Relaxed structures from a DFT study of Na on Sn's site in SnO2 (P42/mnm)

They can include metastable forms, forms that only their symmetry keeps from distorting, and reference structures, such as a clean host or a free molecule. Many lattices were held, and may come from another functional.

A supercell with the defect (1 Na, 48 O and 23 Sn atoms, charge -3), relaxed in r2SCAN:
72
Lattice="9.5296 0 0 0 9.5296 0 0 0 9.6208" pbc="T T T"
Sn 4.765 0 0
Na 9.525 0 -0.001
O 1.526 1.526 0
O 6.186 1.485 0
O 3.345 3.345 0
O 8.044 3.344 0
Sn 0 4.765 0
Sn 4.764 4.765 0
O 1.486 6.185 0
O 6.184 6.184 0
O 3.344 8.044 0
O 8.002 8.002 0
O 3.851 0.922 1.614
Sn 2.364 2.363 1.581
Sn 7.168 2.362 1.614
O 5.698 3.831 1.614
O 0.923 3.851 1.614
O 3.831 5.698 1.615
O 8.607 5.678 1.614
Sn 2.362 7.168 1.614
Sn 7.166 7.165 1.581
O 5.679 8.607 1.614
O 8.548 0.982 1.747
O 0.981 8.548 1.747
Sn 0 0 3.162
Sn 4.765 0 3.211
O 1.476 1.476 3.221
O 6.153 1.505 3.235
O 3.308 3.307 3.198
O 8.025 3.377 3.235
Sn 0 4.765 3.211
Sn 4.765 4.764 3.203
O 1.505 6.153 3.235
O 6.222 6.221 3.199
O 3.377 8.025 3.235
O 8.053 8.053 3.221
O 3.819 0.906 4.81
O 8.608 0.921 4.81
Sn 2.384 2.384 4.81
Sn 7.159 2.371 4.81
O 0.907 3.818 4.811
O 5.684 3.845 4.811
O 3.845 5.684 4.81
O 8.624 5.711 4.81
Sn 7.146 7.145 4.81
Sn 2.371 7.159 4.811
O 0.921 8.608 4.81
O 5.711 8.623 4.811
Sn 4.765 0 6.41
O 1.476 1.476 6.399
O 6.153 1.505 6.385
O 3.308 3.308 6.423
O 8.025 3.377 6.385
Sn 0 4.765 6.41
Sn 4.764 4.765 6.418
O 1.505 6.153 6.386
O 6.222 6.221 6.422
O 3.377 8.025 6.386
O 8.053 8.053 6.4
Sn 0 0 6.459
O 8.547 0.982 7.873
O 0.981 8.548 7.874
O 3.851 0.923 8.007
Sn 2.363 2.363 8.04
Sn 7.168 2.362 8.007
O 5.698 3.831 8.006
O 0.923 3.851 8.007
O 3.831 5.698 8.007
O 8.607 5.679 8.007
Sn 2.361 7.169 8.007
Sn 7.165 7.165 8.04
O 5.678 8.607 8.007

A supercell with the defect (1 Na, 128 O and 63 Sn atoms, charge -3), relaxed in r2SCAN:
192
Lattice="-9.5296 -9.5296 0 9.5296 -9.5296 0 0 -9.5296 12.8278" pbc="T T T"
O -1.498 -15.701 0
Sn -0.002 -14.31 0
O -3.304 -12.834 0
O 1.448 -12.827 0
O -6.172 -11.027 0
O -1.452 -10.982 0
O 3.298 -10.977 0
Sn -4.781 -9.532 0
Sn 0 -9.53 0
Sn 4.781 -9.528 0
Na 9.528 -9.528 0
O -3.298 -8.082 0
O 1.452 -8.077 0
O -7.999 -7.999 0
O 6.172 -8.032 0
O -6.18 -6.18 0
O -1.448 -6.232 0
O 3.304 -6.225 0
Sn -4.765 -4.765 0
Sn 4.765 -4.765 0
Sn 0.002 -4.749 0
O -3.35 -3.35 0
O 1.498 -3.358 0
O -1.531 -1.531 0
Sn -2.365 -16.694 1.611
Sn 2.367 -16.692 1.579
O -3.841 -15.218 1.608
O 0.932 -15.182 1.62
O -5.689 -13.37 1.608
O 3.831 -13.36 1.616
O -0.917 -13.343 1.602
Sn -7.165 -11.894 1.611
Sn -2.382 -11.911 1.605
Sn 2.383 -11.912 1.605
Sn 7.162 -11.897 1.579
O 0.923 -10.453 1.609
O 5.652 -10.461 1.62
O -3.813 -10.446 1.602
O -5.652 -8.598 1.62
O -0.923 -8.606 1.609
O 3.813 -8.613 1.602
Sn -2.382 -7.147 1.605
Sn 2.382 -7.148 1.605
O -3.831 -5.699 1.616
O 0.917 -5.716 1.602
O -0.932 -3.877 1.62
O -0.988 -18.071 1.743
O -8.543 -10.517 1.742
Sn 0 -19.059 3.135
O 1.476 -17.584 3.221
O -3.389 -17.547 3.236
O -1.512 -15.67 3.236
O 3.313 -15.746 3.195
Sn -4.765 -14.294 3.209
Sn -0.009 -14.286 3.209
Sn 4.765 -14.295 3.199
O -8.018 -12.918 3.236
O -3.303 -12.832 3.217
O 1.446 -12.822 3.216
O 6.216 -12.843 3.195
O -6.141 -11.041 3.236
O -1.454 -10.984 3.214
O 3.292 -10.976 3.216
O 8.054 -11.005 3.221
Sn -4.757 -9.539 3.209
Sn 0 -9.529 3.218
Sn 4.757 -9.52 3.209
O -3.292 -8.084 3.216
O 1.454 -8.075 3.214
O -1.446 -6.238 3.216
O 3.303 -6.227 3.217
Sn 0.009 -4.773 3.209
O 0.926 -19.986 4.811
O -0.926 -18.133 4.811
O 3.852 -18.132 4.813
Sn -2.378 -16.681 4.802
Sn 2.384 -16.675 4.794
O -3.844 -15.215 4.825
O 0.927 -15.207 4.813
O 5.691 -15.221 4.809
O -5.685 -13.374 4.825
O 3.838 -13.368 4.809
O 8.603 -13.382 4.813
O -0.913 -13.345 4.822
Sn -7.151 -11.908 4.802
Sn -2.379 -11.909 4.821
Sn 2.38 -11.91 4.816
Sn 7.145 -11.914 4.794
O 0.922 -10.452 4.824
O 5.678 -10.456 4.813
O -3.816 -10.442 4.822
O -0.922 -8.607 4.824
O 3.816 -8.617 4.822
Sn -2.38 -7.15 4.816
Sn 2.38 -7.15 4.821
O 0.913 -5.714 4.822
O -1.46 -20.519 6.405
Sn 0 -19.059 6.385
O -3.314 -17.596 6.412
O 1.46 -17.6 6.405
O 6.216 -17.596 6.415
O -6.223 -15.752 6.424
O 3.306 -15.753 6.404
O -1.463 -15.746 6.413
O 8.067 -15.746 6.415
Sn -4.765 -14.294 6.418
Sn 0 -14.294 6.414
Sn 4.765 -14.295 6.409
O -8.067 -12.843 6.413
O -3.306 -12.836 6.424
O 1.463 -12.843 6.415
O 6.223 -12.836 6.404
O -6.216 -10.993 6.413
O -1.46 -10.989 6.423
O 3.314 -10.992 6.415
Sn -4.765 -9.53 6.414
Sn 0 -9.529 6.442
Sn 4.765 -9.53 6.414
O 1.46 -8.07 6.423
Sn 0 -4.765 6.414
O -0.913 -22.875 8.006
Sn -2.38 -21.439 8.007
Sn 2.38 -21.439 8.012
O -3.816 -19.972 8.005
O 0.922 -19.982 8.004
O -5.678 -18.132 8.015
O -0.922 -18.137 8.004
O 3.816 -18.147 8.006
Sn -7.145 -16.675 8.034
Sn -2.38 -16.679 8.012
Sn 2.379 -16.68 8.007
Sn 7.151 -16.681 8.026
O -8.603 -15.207 8.015
O -3.838 -15.221 8.019
O 0.913 -15.243 8.006
O 5.685 -15.215 8.003
O -5.691 -13.368 8.019
O -0.927 -13.381 8.015
O 3.844 -13.374 8.003
Sn -2.384 -11.914 8.034
Sn 2.378 -11.908 8.026
O -3.852 -10.456 8.015
O 0.926 -10.456 8.017
O -0.926 -8.603 8.017
Sn -0.009 -23.816 9.619
O -3.303 -22.362 9.611
O 1.446 -22.351 9.612
O -1.454 -20.514 9.614
O 3.292 -20.505 9.612
Sn -4.757 -19.068 9.619
Sn 0 -19.059 9.61
Sn 4.757 -19.05 9.619
O -8.054 -17.583 9.607
O -3.292 -17.613 9.612
O 1.454 -17.605 9.614
O 6.141 -17.547 9.592
O -1.446 -15.767 9.612
O 3.303 -15.756 9.611
O -6.217 -15.746 9.633
O 8.017 -15.67 9.591
Sn -4.765 -14.294 9.628
Sn 0.009 -14.303 9.619
Sn 4.765 -14.294 9.619
O 1.512 -12.918 9.592
O -3.313 -12.843 9.633
O -1.476 -11.005 9.607
O 3.389 -11.042 9.592
Sn 0 -9.529 9.692
O 8.542 -18.071 11.085
O 0.988 -10.517 11.085
O 0.931 -24.712 11.208
O -0.917 -22.872 11.226
O 3.831 -22.89 11.211
Sn -2.382 -21.441 11.223
Sn 2.382 -21.442 11.223
O -3.813 -19.976 11.226
O 0.923 -19.982 11.219
O 5.652 -19.991 11.208
O -5.652 -18.128 11.208
O -0.923 -18.136 11.219
O 3.813 -18.142 11.226
Sn -7.162 -16.692 11.249
Sn -2.382 -16.677 11.223
Sn 2.382 -16.677 11.223
Sn 7.165 -16.694 11.217
O -3.831 -15.229 11.212
O 0.917 -15.246 11.226
O 5.688 -15.218 11.22
O -0.932 -13.407 11.208
O 3.841 -13.37 11.22
Sn -2.367 -11.897 11.249
Sn 2.364 -11.894 11.217

A supercell with the defect (1 Na, 48 O and 23 Sn atoms, charge -3), relaxed in HSE06:
72
Lattice="9.5124 0 0 0 9.5124 0 0 0 9.5805" pbc="T T T"
Na 0 0 0
Sn 4.756 0 0
O 1.533 1.533 0
O 6.177 1.481 0
O 3.341 3.342 0
O 8.031 3.335 0
Sn 0 4.756 0
Sn 4.756 4.756 0
O 1.481 6.178 0
O 6.171 6.171 0
O 3.335 8.032 0
O 7.979 7.979 0
O 3.847 0.921 1.607
Sn 2.362 2.362 1.576
Sn 7.155 2.357 1.608
O 0.921 3.847 1.607
O 5.687 3.825 1.609
O 3.825 5.687 1.609
O 8.591 5.666 1.607
Sn 7.15 7.15 1.576
Sn 2.358 7.155 1.608
O 5.666 8.591 1.607
O 8.528 0.984 1.753
O 0.985 8.528 1.754
Sn 0 0 3.15
Sn 4.756 0 3.197
O 1.476 1.476 3.207
O 6.142 1.502 3.223
O 3.302 3.302 3.186
O 8.011 3.37 3.223
Sn 0 4.756 3.197
Sn 4.756 4.756 3.19
O 1.501 6.143 3.223
O 6.21 6.21 3.186
O 3.369 8.011 3.223
O 8.036 8.036 3.207
O 3.813 0.905 4.79
O 8.593 0.919 4.79
Sn 2.379 2.379 4.79
Sn 7.147 2.366 4.79
O 0.905 3.813 4.79
O 5.673 3.84 4.79
O 3.839 5.673 4.79
O 8.608 5.699 4.79
Sn 2.366 7.147 4.79
Sn 7.133 7.133 4.79
O 0.919 8.593 4.79
O 5.699 8.608 4.79
Sn 0 0 6.431
Sn 4.756 0 6.383
O 1.476 1.476 6.373
O 6.143 1.501 6.357
O 3.302 3.302 6.394
O 8.011 3.37 6.357
Sn 0 4.756 6.383
Sn 4.756 4.756 6.39
O 1.502 6.143 6.357
O 6.21 6.211 6.394
O 3.37 8.011 6.357
O 8.036 8.036 6.373
O 8.527 0.985 7.827
O 0.984 8.528 7.827
O 3.846 0.921 7.973
Sn 2.362 2.363 8.005
Sn 7.155 2.358 7.972
O 0.921 3.847 7.974
O 5.687 3.825 7.972
O 3.825 5.687 7.972
O 8.591 5.666 7.973
Sn 7.15 7.15 8.005
Sn 2.357 7.155 7.972
O 5.666 8.591 7.974

A supercell with the defect (1 Na, 48 O and 23 Sn atoms, charge -3), relaxed in PBEsol:
72
Lattice="9.5435 0 0 0 9.5435 0 0 0 9.6478" pbc="T T T"
Na 0 -0.001 0
Sn 4.772 0 0
O 1.53 1.531 0
O 6.196 1.49 0
O 3.35 3.35 0
O 8.053 3.347 0
Sn 0 4.772 0
Sn 4.772 4.772 0
O 1.49 6.196 0
O 6.194 6.194 0
O 8.013 8.013 0
O 3.347 8.053 0
O 3.858 0.922 1.618
Sn 2.37 2.37 1.585
Sn 7.18 2.363 1.62
O 5.706 3.838 1.619
O 0.922 3.858 1.618
O 3.838 5.705 1.619
O 8.621 5.685 1.618
Sn 2.364 7.18 1.621
Sn 7.173 7.173 1.585
O 5.686 8.621 1.618
O 8.564 0.979 1.747
O 0.979 8.564 1.747
Sn 0 0 3.173
Sn 4.772 0 3.22
O 1.48 1.48 3.228
O 6.16 1.512 3.244
O 3.311 3.311 3.207
O 8.031 3.383 3.244
Sn 0 4.772 3.22
Sn 4.772 4.771 3.212
O 1.512 6.16 3.245
O 6.232 6.232 3.207
O 3.383 8.031 3.245
O 8.063 8.063 3.228
O 3.822 0.903 4.824
O 8.623 0.921 4.824
Sn 2.387 2.387 4.824
Sn 7.169 2.374 4.824
O 0.903 3.822 4.824
O 5.691 3.852 4.824
O 3.852 5.691 4.824
O 8.641 5.721 4.824
Sn 2.374 7.169 4.824
Sn 7.156 7.156 4.824
O 0.921 8.623 4.824
O 5.721 8.641 4.824
Sn 4.771 0 6.428
O 1.48 1.48 6.42
O 6.16 1.512 6.403
O 3.311 3.311 6.44
O 8.031 3.384 6.403
Sn 0 4.772 6.428
Sn 4.771 4.772 6.436
O 1.512 6.16 6.403
O 6.232 6.233 6.44
O 3.383 8.032 6.403
O 8.063 8.063 6.42
Sn 0 0 6.475
O 8.564 0.979 7.901
O 0.979 8.564 7.901
O 3.858 0.922 8.03
Sn 7.18 2.364 8.027
O 5.705 3.838 8.028
O 0.922 3.858 8.03
O 3.838 5.706 8.029
O 8.621 5.686 8.03
Sn 2.363 7.18 8.028
O 5.685 8.621 8.03
Sn 2.37 2.37 8.063
Sn 7.173 7.173 8.063
